Trigonal AuIn2Ag2Sb from first principles

AuIn2Ag2Sb was modelled from AuIn2Sn2Sb (R-3m; itself made from AuIn2 by substitution) by replacing Sn by Ag.

Method
PBEsol: plane-wave DFT (our DFT code), gave the structure
PET-OMAD-S: machine-learned potential, relaxed for itself

Computing times, on virtual CPUs of a shared AMD EPYC server
Method | k-points | One run
PBEsol (our DFT code) | 9×9×9 | 46 s on 1 CPU
r2SCAN (our DFT code) | 9×9×9 | 71 s on 1 CPU
HSE06 (our DFT code) | 7×7×7 | 35 s on 8 CPUs
PET-OMAD-S | n/a | under 1 s on 1 CPU
One run is the wall time to compute the 6-atom cell from scratch, at fixed geometry with those k-points, plus any analysis of its bands, orbitals and charges, which differs between methods.

An atom moved by 1.1 Å as the cell relaxed, so its bonds may not be those that it was built with. The cell's proportions changed by 57% as it relaxed. A machine-learned potential finds that this structure, once disturbed, distorts and gains at least 10 meV per atom. PBEsol: This metal's shear constants change too much with the k-mesh or smearing to give. The plasma energy is the unscreened one, from the bands' slopes on the Fermi surface, which was sampled on a fine grid of its own, and not on the k-mesh. It is not the plasmon's energy, which is shifted by transitions between bands. Among metals that have been measured, Drude fits to optical data mostly come within 10% of such values for simple and noble metals. They are up to about 40% lower for transition metals and their compounds, and lower still for strongly correlated ones. The mean over directions is a root mean square. Spin-orbit coupling can matter with Au: in tests on metals with 5d elements, it lowered the plasma energy by 5% typically and 17% at most. The product ρλ of resistivity and mean free path follows from the Fermi surface alone, which was sampled on a fine grid of its own, and not on the k-mesh. It assumes one mean free path λ for all electrons, and gives neither ρ nor λ by itself. The smaller it is, the less resistivity a thin film's or wire's surfaces add. As a guide to real films it is rough: among metals that have been measured, fits to resistivity against thickness match it for some, and are larger for most, at times tenfold. The mean over directions is a harmonic one. Spin-orbit coupling can matter with Au: in tests on W and Pt, it raised ρλ by 10 to 25%.

Properties
Method | Formation energy (eV/atom) | Volume per atom (Å³) | Drude plasma energy (mean over directions), in eV | Resistivity times mean free path, ρλ (mean over directions), in 10⁻¹⁶ Ω m²
PBEsol | −0.031 | 23.03 | 6.03 | 13.6
PET-OMAD-S | −0.022 | 23.02 | n/a | n/a

It has no band gap in PBEsol. It has none in HSE06 either. OptPBE-vdW in the program VASP disagrees on the volume per atom, giving 25.07 Å³.

Stability
At 0 K, PET-OMAD-S finds it unstable, with imaginary vibration in a supercell of 24 atoms (down to 26i cm⁻¹).

Structure
{"space_group": "R-3m (No. 166, hexagonal axes)", "abc_angstrom": [4.456, 4.456, 24.104], "angles": [90, 90, 120], "sites": [["In", "6c", 0, 0, 0.3784], ["Ag", "6c", 0, 0, 0.1181], ["Sb", "3b", 0, 0, 0.5], ["Au", "3a", 0, 0, 0]]}